Crystal record: PdInCl6 (P-1)

PdInCl6 was built from PdGaF6 (P-1) by replacing F by Cl, then replacing Ga by In.

We optimised the atoms and lattice with plane-wave r2SCAN in VASP, keeping the symmetry. For comparison we relaxed it with PBEsol (VASP) and the machine-learned potential PET-OMAD-S.

Computing times, on virtual CPUs of a shared Intel Xeon server
Method | k-points | One run
r2SCAN (VASP) | 8×9×7 | not given
r2SCAN (GPAW) | 8×9×7 | 14 min on 8 CPUs
PBEsol (VASP) | 8×9×7 | not given
PET-OMAD-S | n/a | under 1 s on 1 CPU
PBEsol+DMFT (w2dynamics) | 6×6×6 | not given
One run is the wall time to compute the 8-atom cell from scratch, at fixed geometry with those k-points, plus any analysis of its bands, orbitals and charges, which differs between methods. DMFT's k-points and times are for primitive cells, which can have fewer atoms, and one run covers its bands and all the iterations of its loop.

The density of states is a broadened average over interpolated bands, and can be 20% or more from the value at the Fermi level itself. The k-mesh alone can make changes of about 3% in the density of states, so its trend here is hardly resolved. A review of the runs doubts the density of states, as the average over energy may be far from the value at the Fermi level itself, and can even change the other way.

Method | Formation energy (eV/atom) | Volume per atom (Å³) | Bulk modulus (GPa) | Density of states at E_F (states/eV per atom)
r2SCAN | −0.853 | 23.21 | n/a | 0.62
PBEsol | −0.708 | 22.54 | n/a | 0.61
PET-OMAD-S | −0.704 | 22.59 | 28 | n/a

It has no band gap in r2SCAN, and the states at the Fermi level are mainly Pd d and Cl p. The hybrid HSE06 in the program VASP has no result, as it failed a test of convergence. Dynamical mean-field theory (PBEsol+DMFT in w2dynamics; U = 5.2 eV and J = 0.7 eV on Pd d; a static U of 4 eV on Cl p) describes the paramagnet at 600 K. Such results depend on U and J, and some true Mott insulators stay metals. The paramagnet is a bad metal, in which d electrons of Pd scatter too strongly to form quasiparticles, so it has no mass enhancement. It has no large unscreened d moment.

At 0 K, PET-OMAD-S finds no imaginary vibration in a supercell of 64 atoms.

data_PdInCl6
_symmetry_space_group_name_H-M 'P-1'
_symmetry_Int_Tables_number 2
_cell_length_a 6.091
_cell_length_b 6.106
_cell_length_c 6.598
_cell_angle_alpha 62.57
_cell_angle_beta 64.84
_cell_angle_gamma 62.23
loop_
_atom_site_label
_atom_site_fract_x
_atom_site_fract_y
_atom_site_fract_z
Cl1 0.0753 0.3984 0.7596
Cl2 0.2329 0.9325 0.2427
Cl3 0.5856 0.2497 0.2529
In1 0.5 0.5 0.5
Pd1 0 0 0